Relaxed structures: MgInBr3

The amount of Te in MgInBr3 was varied, by putting it in place of one Br atom (1-fold site) in cells of 40 and 20 atoms. In each cell the atoms and the lattice relaxed.

Te substituting for Br (1-fold site) in MgInBr3 (Pnma), 4.17% Te, spin-polarized, relaxed in r2SCAN (VASP):
40
Lattice="0 -7.831 0 9.7074 0 -0.0355 -0.0572 3.9155 15.5617" pbc="T T T"
Br 1.668 -6.895 0.008
Br 1.668 -2.893 0.008
Mg 6.345 -6.835 0.825
Mg 6.345 -2.953 0.825
Br 4.594 -0.979 1.512
Br 4.583 -4.894 1.568
In 0.038 -4.894 2.694
In 0.048 -0.979 2.677
Br 7.411 -6.848 3.209
Br 7.411 -2.94 3.209
Br 2.558 -2.951 4.496
Br 2.558 0.993 4.496
In 4.889 -4.894 5.05
In 4.909 -0.979 5.05
Br 9.436 -4.894 6.17
Br 9.478 -0.979 6.16
Mg 1.529 -2.96 6.899
Mg 1.529 1.002 6.899
Br 3.09 -0.979 7.716
Br 3.133 -4.894 7.772
Br 6.555 -2.851 7.767
Br 6.555 0.893 7.767
Mg 8.102 -4.894 8.569
Mg 8.284 -0.979 8.553
Br 0.234 -2.98 9.286
Br 0.234 1.022 9.286
In 4.993 -2.597 10.55
In 4.993 0.639 10.55
Te 6.745 -4.894 11.143
Br 7.521 -0.979 11.112
Br 2.396 2.937 12.214
Br 1.971 -0.979 12.39
In 9.587 -3.126 12.799
In 9.587 1.169 12.799
Br 4.943 -2.867 14.023
Br 4.943 0.909 14.023
Mg 3.254 2.937 14.676
Mg 3.15 -0.979 14.755
Br 7.888 -0.979 15.495
Br 7.848 2.937 15.524

Te substituting for Br (1-fold site) in MgInBr3 (Pnma), 4.17% Te, spin-polarized, relaxed in PBEsol (VASP):
40
Lattice="0 -7.7629 0 9.4159 0 -0.0643 -0.1031 3.8814 15.1794" pbc="T T T"
Br 1.521 -6.843 0.009
Br 1.521 -2.861 0.009
Mg 6.176 -6.774 0.798
Mg 6.176 -2.93 0.798
Br 4.42 -4.852 1.545
Br 4.432 -0.97 1.488
In 0.211 -0.97 2.647
In 0.192 -4.852 2.654
Br 7.227 -6.787 3.167
Br 7.227 -2.916 3.167
Br 2.521 -2.925 4.316
Br 2.521 0.984 4.316
In 4.904 -4.852 4.902
In 4.934 -0.97 4.9
Br 9.17 -0.97 5.947
Br 9.14 -4.852 5.961
Mg 1.509 -2.931 6.707
Mg 1.509 0.99 6.707
Br 6.287 -2.844 7.547
Br 3.061 -0.97 7.534
Br 6.287 0.903 7.547
Br 3.095 -4.852 7.611
Mg 7.975 -0.97 8.347
Mg 7.843 -4.852 8.365
Br 0.238 -2.938 9.099
Br 0.238 0.997 9.099
In 4.629 -2.64 10.35
In 4.629 0.699 10.35
Te 6.594 -4.852 10.95
Br 7.198 -0.97 10.897
Br 2.229 2.911 11.808
Br 1.777 -0.97 12.018
In 9.082 -3.118 12.352
In 9.082 1.177 12.352
Br 4.726 -2.837 13.625
Br 4.726 0.896 13.625
Mg 3.053 2.911 14.286
Mg 2.941 -0.97 14.374
Br 7.649 -0.97 15.046
Br 7.607 2.911 15.079

Te substituting for Br (1-fold site) in MgInBr3 (Pnma), 8.33% Te, spin-polarized, relaxed in r2SCAN (VASP):
20
Lattice="0 -3.9237 0 -9.5839 0 0.1883 0.302 0 -15.6125" pbc="T T T"
Mg -3.09 -2.943 -14.695
Br -4.855 -0.981 -13.959
In -9.26 -0.981 -12.748
Br -2.006 -2.943 -12.322
Br -6.769 -2.943 -10.944
In -4.411 -0.981 -10.4
Br 0.014 -0.981 -9.38
Mg -7.787 -2.943 -8.547
Br -2.843 -2.943 -7.687
Br -6.194 -0.981 -7.708
Mg -1.208 -0.981 -6.937
Br -9.016 -2.943 -6.125
In -4.656 -2.943 -4.858
Te -2.23 -0.981 -4.171
Br -7.467 -0.981 -3.149
In -0.176 -2.943 -2.976
Br -4.751 -2.943 -1.432
Mg -6.482 -0.981 -0.7
Br -1.835 -0.981 0.03
Br -8.099 -2.943 0.08

Te substituting for Br (1-fold site) in MgInBr3 (Pnma), 8.33% Te, spin-polarized, relaxed in PBEsol (VASP):
20
Lattice="0 -3.8737 0 -9.3957 0 0.1715 0.2757 0 -15.2627" pbc="T T T"
Br -1.468 -0.968 -15.226
Mg -3.017 -2.905 -14.33
Br -4.789 -0.968 -13.608
In -8.989 -0.968 -12.424
Br -1.964 -2.905 -11.956
Br -6.641 -2.905 -10.774
In -4.233 -0.968 -10.198
Br -0.023 -0.968 -9.204
Mg -7.642 -2.905 -8.385
Br -2.873 -2.905 -7.562
Br -6.06 -0.968 -7.517
Mg -1.251 -0.968 -6.766
Br -8.869 -2.905 -5.974
In -4.723 -2.905 -4.743
Te -2.258 -0.968 -4.039
Br -7.275 -0.968 -3.181
In -0.179 -2.905 -2.946
Br -4.623 -2.905 -1.427
Mg -6.344 -0.968 -0.711
Br -7.98 -2.905 0.06
